Relaxed structures: Y2Co2Ga

One point defect at a time was put into Y2Co2Ga: Co vacancy; Y vacancy; Co interstitial. The perfect cell has 30 atoms. Its lattice was held, and the atoms relaxed.

A neutral Co vacancy in Y2Co2Ga (P4/mbm), 30-atom cell, spin-polarized, relaxed in r2SCAN:
{"group": "Amm2", "cell": {"a": 11.533, "b": 9.963, "c": 9.963}, "sites": [["Co", "2a", 0, 0, 0.1166], ["Co", "4c", 0.3303, 0, 0.8821], ["Co", "4c", 0.3343, 0, 0.1069], ["Co", "4d", 0, 0.114, 0.4976], ["Co", "8f", 0.3299, 0.1131, 0.5085], ["Ga", "4d", 0, 0.2355, 0.2422], ["Ga", "8f", 0.3312, 0.2475, 0.7504], ["Y", "2b", 0.5, 0, 0.3202], ["Y", "2b", 0.5, 0, 0.6872], ["Y", "4c", 0.1588, 0, 0.6882], ["Y", "4c", 0.1713, 0, 0.3177], ["Y", "4e", 0.5, 0.185, 0.9997], ["Y", "8f", 0.1657, 0.1824, 0.9972]]}

A neutral Co vacancy in Y2Co2Ga (P4/mbm), 30-atom cell, spin-polarized, relaxed in PBEsol (doubtful: it relaxed to a cell whose proportions differ from the given one's by over 8%):
{"group": "Amm2", "cell": {"a": 11.883, "b": 9.457, "c": 9.457}, "sites": [["Co", "2a", 0, 0, 0.1015], ["Co", "4c", 0.33, 0, 0.8839], ["Co", "4c", 0.3328, 0, 0.1175], ["Co", "4d", 0, 0.1179, 0.5036], ["Co", "8f", 0.3301, 0.1168, 0.5015], ["Ga", "4d", 0, 0.2368, 0.2429], ["Ga", "8f", 0.332, 0.2496, 0.7509], ["Y", "2b", 0.5, 0, 0.319], ["Y", "2b", 0.5, 0, 0.6841], ["Y", "4c", 0.1629, 0, 0.3154], ["Y", "4c", 0.1632, 0, 0.685], ["Y", "4e", 0.5, 0.1835, 0.0023], ["Y", "8f", 0.1659, 0.1836, 0.0003]]}

A neutral Y vacancy in Y2Co2Ga (P4/mbm), 30-atom cell, spin-polarized, relaxed in r2SCAN:
{"group": "Amm2", "cell": {"a": 11.533, "b": 9.963, "c": 9.963}, "sites": [["Co", "2b", 0.5, 0, 0.1382], ["Co", "2b", 0.5, 0, 0.9094], ["Co", "4c", 0.1507, 0, 0.8314], ["Co", "4c", 0.1618, 0, 0.0811], ["Co", "4e", 0.5, 0.1128, 0.4719], ["Co", "8f", 0.148, 0.1071, 0.5512], ["Ga", "4e", 0.5, 0.2399, 0.252], ["Ga", "8f", 0.1592, 0.2458, 0.2471], ["Y", "2a", 0, 0, 0.317], ["Y", "4c", 0.311, 0, 0.3253], ["Y", "4c", 0.3504, 0, 0.6812], ["Y", "4d", 0, 0.182, 0.9878], ["Y", "8f", 0.3285, 0.185, 0.9996]]}

A neutral Y vacancy in Y2Co2Ga (P4/mbm), 30-atom cell, spin-polarized, relaxed in PBEsol (doubtful: it relaxed to a cell whose proportions differ from the given one's by over 8%):
{"group": "Amm2", "cell": {"a": 11.883, "b": 9.457, "c": 9.457}, "sites": [["Co", "2b", 0.5, 0, 0.1354], ["Co", "2b", 0.5, 0, 0.8996], ["Co", "4c", 0.1576, 0, 0.8493], ["Co", "4c", 0.1632, 0, 0.0945], ["Co", "4e", 0.5, 0.1177, 0.4873], ["Co", "8f", 0.1636, 0.118, 0.5196], ["Ga", "4e", 0.5, 0.2467, 0.2488], ["Ga", "8f", 0.1624, 0.2499, 0.2522], ["Y", "2a", 0, 0, 0.3275], ["Y", "4c", 0.3209, 0, 0.3209], ["Y", "4c", 0.3411, 0, 0.6831], ["Y", "4d", 0, 0.183, 0.0006], ["Y", "8f", 0.329, 0.1814, 0.9996]]}

A neutral Co interstitial in Y2Co2Ga (P4/mbm), 30-atom cell, spin-polarized, relaxed in r2SCAN (doubtful: the result may have an error that comes from the set-up or the analysis):
31
Lattice="7.0451 0 0 0 7.0451 0 0 0 11.5331" pbc="T T T"
Y 4.613 5.533 0.104
Co 0.451 2.571 1.839
Co 4.369 0.614 1.899
Ga 4.326 3.158 1.897
Ga 6.973 7.016 1.909
Co 2.218 4.005 1.982
Co 6.429 4.54 1.986
Co 2.51 6.253 1.965
Y 2.294 1.514 3.663
Y 4.572 5.572 3.911
Y 5.874 2.004 3.992
Y 1.057 4.949 4.159
Co 2.363 6.733 5.728
Co 4.298 0.787 5.773
Co 6.084 3.971 5.835
Co 0.888 2.574 5.878
Ga 3.495 3.289 5.872
Ga 6.959 0.079 5.979
Y 4.673 5.68 7.508
Y 1.244 4.801 7.567
Y 5.676 2.177 7.807
Y 2.211 1.262 7.896
Ga 6.945 6.889 9.412
Co 0.797 2.972 9.529
Ga 3.439 3.632 9.511
Co 6.035 4.407 9.507
Co 4.442 0.38 9.643
Co 2.613 6.131 9.582
Y 5.843 2.038 11.248
Y 1.058 4.951 11.365
Y 2.32 1.42 11.506

A neutral Co interstitial in Y2Co2Ga (P4/mbm), 30-atom cell, spin-polarized, relaxed in PBEsol (doubtful: it relaxed to a cell whose proportions differ from the given one's by over 8%):
31
Lattice="6.6873 0 0 0 6.6873 0 0 0 11.8832" pbc="T T T"
Y 2.191 1.355 0.016
Y 4.339 5.282 0.134
Ga 0.035 0.069 1.934
Co 0.179 2.419 1.86
Ga 4.2 2.975 1.903
Co 4.318 0.569 1.973
Co 2.365 5.964 2.043
Co 2.041 3.736 2.074
Co 6.105 4.515 2.133
Y 2.223 1.44 3.69
Y 4.329 5.302 4.045
Y 5.611 1.925 4.122
Y 1.034 4.685 4.311
Co 2.263 6.438 5.907
Co 4.176 0.816 5.952
Co 0.919 2.303 5.988
Ga 3.306 3.116 6.014
Co 5.76 3.724 6.021
Ga 6.557 0.034 6.152
Y 1.16 4.535 7.743
Y 4.417 5.392 7.724
Y 5.402 2.064 8.06
Y 2.082 1.204 8.153
Ga 6.625 6.502 9.711
Co 0.814 2.928 9.83
Ga 3.265 3.416 9.843
Co 5.633 4.248 9.839
Co 4.198 0.287 9.893
Co 2.374 5.729 9.891
Y 5.539 1.904 11.476
Y 0.978 4.648 11.795
